Relaxed structures: Mg4ScZn5

Films of Mg4ScZn5 were cut with (110) or (101) faces. Each has the bulk's composition, and bare surfaces. Indices refer to the conventional cell of the ordered crystal (P4/mmm). On the cubic axes of the simpler crystal in which Mg and Sc aren't told apart, (110) is of the type {110} and (101) is of the type {510}. The in-plane lattice was held at the bulk's, and all atoms relaxed.

Mg4ScZn5 (P4/mmm), relaxed in PBEsol:
{"group": "P4/mmm", "cell": {"a": 3.25, "c": 16.402}, "sites": [["Mg", "2g", 0, 0, 0.2019], ["Mg", "2g", 0, 0, 0.4008], ["Sc", "1a", 0, 0, 0], ["Zn", "1d", 0.5, 0.5, 0.5], ["Zn", "2h", 0.5, 0.5, 0.1033], ["Zn", "2h", 0.5, 0.5, 0.3014]]}

The (110) surface of Mg4ScZn5 (P4/mmm), 9.2 Å film, relaxed in r2SCAN:
40
Lattice="16.4383 0 0 0 4.6164 0 0 0 19.8946" pbc="T T F"
Mg 6.626 2.308 6.233
Mg 9.813 2.308 6.233
Mg 3.357 2.308 6.251
Mg 13.081 2.308 6.251
Sc 0 2.308 6.509
Zn 5.029 0 6.613
Zn 8.219 0 6.571
Zn 11.409 0 6.613
Zn 1.792 0 6.652
Zn 14.647 0 6.652
Zn 5.008 2.308 8.532
Zn 11.43 2.308 8.532
Zn 1.809 2.308 8.641
Zn 8.219 2.308 8.573
Zn 14.63 2.308 8.641
Sc 0 0 8.826
Mg 3.42 0 8.924
Mg 6.627 0 8.917
Mg 9.811 0 8.917
Mg 13.018 0 8.924
Mg 3.42 2.308 10.971
Mg 6.627 2.308 10.978
Mg 9.811 2.308 10.978
Mg 13.018 2.308 10.971
Sc 0 2.308 11.068
Zn 1.809 0 11.254
Zn 8.219 0 11.322
Zn 14.63 0 11.254
Zn 5.008 0 11.363
Zn 11.43 0 11.363
Zn 1.792 2.308 13.243
Zn 14.647 2.308 13.243
Zn 5.029 2.308 13.282
Zn 8.219 2.308 13.324
Zn 11.409 2.308 13.282
Sc 0 0 13.386
Mg 3.357 0 13.643
Mg 13.081 0 13.643
Mg 6.626 0 13.662
Mg 9.813 0 13.662

The (110) surface of Mg4ScZn5 (P4/mmm), 9.2 Å film, relaxed in PBEsol:
40
Lattice="16.4031 0 0 0 4.5961 0 0 0 19.8946" pbc="T T F"
Mg 6.601 2.298 6.209
Mg 9.802 2.298 6.209
Mg 3.329 2.298 6.256
Mg 13.074 2.298 6.256
Sc 0 2.298 6.547
Zn 5.017 0 6.636
Zn 8.202 0 6.602
Zn 11.387 0 6.636
Zn 1.754 0 6.676
Zn 14.649 0 6.676
Zn 4.996 2.298 8.525
Zn 8.202 2.298 8.548
Zn 11.407 2.298 8.525
Zn 1.788 2.298 8.661
Zn 14.615 2.298 8.661
Sc 0 0 8.84
Mg 3.407 0 8.926
Mg 6.611 0 8.932
Mg 9.792 0 8.932
Mg 12.996 0 8.926
Mg 3.407 2.298 10.968
Mg 6.611 2.298 10.963
Mg 9.792 2.298 10.963
Mg 12.996 2.298 10.968
Sc 0 2.298 11.055
Zn 1.788 0 11.233
Zn 14.615 0 11.233
Zn 8.202 0 11.347
Zn 4.996 0 11.37
Zn 11.407 0 11.37
Zn 1.754 2.298 13.219
Zn 14.649 2.298 13.219
Sc 0 0 13.348
Zn 5.017 2.298 13.258
Zn 8.202 2.298 13.293
Zn 11.387 2.298 13.258
Mg 3.329 0 13.639
Mg 13.074 0 13.639
Mg 6.601 0 13.685
Mg 9.802 0 13.685

The (101) surface of Mg4ScZn5 (P4/mmm), 12.8 Å film, relaxed in r2SCAN:
40
Lattice="16.7592 0 0 0 3.2643 0 0 0 25.1198" pbc="T T F"
Mg 9.41 0 6.6
Zn 1.722 1.632 6.673
Zn 4.413 1.632 7.043
Zn 7.148 1.632 7.127
Mg 12.81 0 7.177
Sc 16.356 0 7.734
Zn 10.857 1.632 8.432
Mg 2.713 0 8.675
Zn 14.274 1.632 8.883
Mg 5.779 0 8.953
Mg 8.781 0 9.556
Zn 0.784 1.632 9.827
Mg 12.35 0 10.252
Zn 4.073 1.632 10.493
Zn 6.854 1.632 10.938
Sc 15.516 0 10.955
Zn 10.338 1.632 11.313
Mg 2.094 0 11.754
Zn 13.485 1.632 12.249
Mg 5.185 0 12.472
Mg 8.408 0 12.648
Zn 0.108 1.632 12.871
Mg 11.499 0 13.366
Zn 3.255 1.632 13.807
Sc 14.836 0 14.165
Zn 6.739 1.632 14.182
Zn 9.52 1.632 14.627
Mg 1.243 0 14.867
Zn 12.809 1.632 15.293
Mg 4.811 0 15.564
Mg 7.813 0 16.167
Zn 16.078 1.632 16.237
Mg 10.879 0 16.445
Zn 2.736 1.632 16.688
Sc 13.996 0 17.386
Mg 0.782 0 17.943
Zn 6.444 1.632 17.993
Zn 9.18 1.632 18.077
Zn 11.871 1.632 18.447
Mg 4.183 0 18.52

The (101) surface of Mg4ScZn5 (P4/mmm), 12.8 Å film, relaxed in PBEsol:
40
Lattice="16.722 0 0 0 3.2499 0 0 0 25.1198" pbc="T T F"
Mg 9.42 0 6.604
Zn 1.713 1.625 6.683
Zn 4.396 1.625 7.035
Zn 7.148 1.625 7.147
Mg 12.816 0 7.195
Sc 16.327 0 7.757
Zn 10.842 1.625 8.459
Mg 2.701 0 8.694
Mg 5.755 0 8.95
Zn 14.281 1.625 8.92
Mg 8.741 0 9.546
Zn 0.759 1.625 9.833
Mg 12.349 0 10.262
Zn 4.069 1.625 10.511
Zn 6.823 1.625 10.937
Sc 15.486 0 10.965
Zn 10.324 1.625 11.29
Mg 2.08 0 11.765
Zn 13.478 1.625 12.25
Mg 5.169 0 12.495
Mg 8.393 0 12.624
Zn 0.085 1.625 12.87
Mg 11.483 0 13.355
Zn 3.238 1.625 13.83
Sc 14.798 0 14.154
Zn 6.74 1.625 14.182
Zn 9.494 1.625 14.609
Mg 1.214 0 14.858
Zn 12.803 1.625 15.287
Mg 4.821 0 15.574
Mg 7.808 0 16.17
Zn 16.003 1.625 16.2
Mg 10.862 0 16.426
Zn 2.721 1.625 16.661
Sc 13.958 0 17.362
Mg 0.747 0 17.925
Zn 6.415 1.625 17.973
Zn 9.167 1.625 18.084
Zn 11.849 1.625 18.437
Mg 4.143 0 18.515
